Relaxed structures: Y2ZnS4

In Y2ZnS4, a fraction x of the Zn atoms was replaced by Mg. Every composition used one cell of 14 atoms with 2 of these sites, and the atoms and the lattice relaxed.

Y2ZnS4 (Fd-3m), relaxed in PBEsol (Quantum ESPRESSO):
{"group": "Fd-3m", "origin": 2, "cell": {"a": 10.863}, "sites": [["S", "32e", 0.001, 0.001, 0.249], ["Y", "16c", 0, 0, 0], ["Zn", "8b", 0.125, 0.125, 0.625]]}

Y2ZnS4 (Fd-3m), relaxed in rev-vdW-DF2 (VASP):
{"group": "Fd-3m", "origin": 2, "cell": {"a": 10.946}, "sites": [["S", "32e", 0.0014, 0.0014, 0.2486], ["Y", "16c", 0, 0, 0], ["Zn", "8b", 0.125, 0.125, 0.625]]}

Y4MgZnS8 (F-43m), relaxed in rev-vdW-DF2 (VASP):
{"group": "F-43m", "cell": {"a": 11.023}, "sites": [["Mg", "4d", 0.25, 0.25, 0.75], ["S", "16e", 0.1207, 0.1207, 0.6207], ["S", "16e", 0.1265, 0.1265, 0.1265], ["Y", "16e", 0.125, 0.125, 0.375], ["Zn", "4a", 0, 0, 0]]}

Y2MgS4 (Fd-3m), relaxed in rev-vdW-DF2 (VASP):
{"group": "Fd-3m", "origin": 2, "cell": {"a": 11.099}, "sites": [["Mg", "8b", 0.125, 0.125, 0.625], ["S", "32e", 0.0044, 0.0044, 0.2456], ["Y", "16c", 0, 0, 0]]}
